Crystal record: Zn2Cd4SeTe5 (Pmm2)

This crystal was derived from Mg2Cd4SeTe5 (Pmm2; itself made from CdTe by substitution) by replacing Mg by Zn.

The geometry is from PBEsol (VASP, 450 eV cutoff) under symmetry constraints. Single-point runs followed with the hybrid PBE0@PBE (GPAW) and GLLB-SC (GPAW). Values from the machine-learned potential PET-MAD-S 1.6 follow a separate relaxation.

Computing times, on virtual CPUs of a shared server
Method | k-points | One run
PBEsol (VASP) | 6×6×1 | not given
GLLB-SC (GPAW) | 6×6×1 | 2.7 min on 2 CPUs
PBE0@PBE (GPAW) | 3×3×1 | 89 s on 4 CPUs
PET-MAD-S 1.6 | n/a | under 1 s on 1 CPU
One run is the wall time to compute the 12-atom cell from scratch, at fixed geometry with those k-points, plus any analysis of its bands, orbitals and charges, which differs between methods.

Spin-orbit coupling is left out of the properties listed below, though the crystal holds Te.

The crystal is orthorhombic, Pmm2 (No. 25), with a = 4.436 Å, b = 4.437 Å, c = 18.916 Å. Its sites are Zn 1a (0, 0, 0.0022), 1a (0, 0, 0.3352); Se 1c (1/2, 0, 0.5791); Cd 1d (1/2, 1/2, 0.1687), 1d (1/2, 1/2, 0.5015), 1a (0, 0, 0.6568), 1d (1/2, 1/2, 0.8356); Te 1c (1/2, 0, 0.2586), 1b (0, 1/2, 0.4117), 1b (0, 1/2, 0.7462), 1c (1/2, 0, 0.9256), 1b (0, 1/2, 0.0787). Zn has 4 Te at 2.65 Å.

Property | Method and value
Band gap (eV) | PBEsol gives 0.63, PBE0@PBE gives 2.22, GLLB-SC gives 1.41
Formation energy (eV/atom) | PBEsol gives −0.403, PET-MAD-S 1.6 gives −0.606
Volume per atom (Å³) | PBEsol gives 31.03, PET-MAD-S 1.6 gives 31.81
Bulk modulus (GPa) | PBEsol gives 46, PET-MAD-S 1.6 gives 42
Harmonic-mean electron mass (m_e) | PBEsol gives 0.060, GLLB-SC gives 0.092
Harmonic-mean hole mass (m_e) | PBEsol gives 0.14, GLLB-SC gives 0.21

In PBEsol the gap is direct; the valence edge is mainly Te p; the conduction edge is mainly Cd s, Te s and Zn s.

At 0 K, PBEsol finds no imaginary vibration at the zone centre.